Relaxed structures: TiSi2C3

In TiSi2C3, every Ti atom was replaced by Ge, Zr or Hf. Each began in the structure of TiSi2C3, and the atoms and the lattice relaxed within its symmetry.

TiSi2C3 (P63mc), relaxed in PBE (VASP):
{"group": "P6_3mc", "cell": {"a": 3.158, "c": 15.806}, "sites": [["C", "2a", 0, 0, 0.3667], ["C", "2b", "1/3", "2/3", 0.0499], ["C", "2b", "1/3", "2/3", 0.7085], ["Si", "2b", "1/3", "2/3", 0.1697], ["Si", "2b", "1/3", "2/3", 0.83], ["Ti", "2a", 0, 0, 0.4984]]}

GeSi2C3 (P63mc), relaxed in PBE (VASP):
{"group": "P6_3mc", "cell": {"a": 3.148, "c": 15.45}, "sites": [["C", "2a", 0, 0, 0.3702], ["C", "2b", "1/3", "2/3", 0.046], ["C", "2b", "1/3", "2/3", 0.7078], ["Ge", "2a", 0, 0, 0.0002], ["Si", "2b", "1/3", "2/3", 0.1679], ["Si", "2b", "1/3", "2/3", 0.8309]]}

HfSi2C3 (P63mc), unstable to distortion according to a learned potential, relaxed in PBE (VASP):
{"group": "P6_3mc", "cell": {"a": 3.231, "c": 16.306}, "sites": [["C", "2a", 0, 0, 0.3618], ["C", "2b", "1/3", "2/3", 0.0561], ["C", "2b", "1/3", "2/3", 0.7086], ["Hf", "2a", 0, 0, 0.4983], ["Si", "2b", "1/3", "2/3", 0.1718], ["Si", "2b", "1/3", "2/3", 0.8264]]}

HfSi2C3 (P63mc), held on the lattice of TiSi2C3, relaxed in PBE (VASP):
{"group": "P6_3mc", "cell": {"a": 3.158, "c": 15.806}, "sites": [["C", "2a", 0, 0, 0.3609], ["C", "2b", "1/3", "2/3", 0.0566], ["C", "2b", "1/3", "2/3", 0.7086], ["Hf", "2a", 0, 0, 0.4975], ["Si", "2b", "1/3", "2/3", 0.1726], ["Si", "2b", "1/3", "2/3", 0.8269]]}
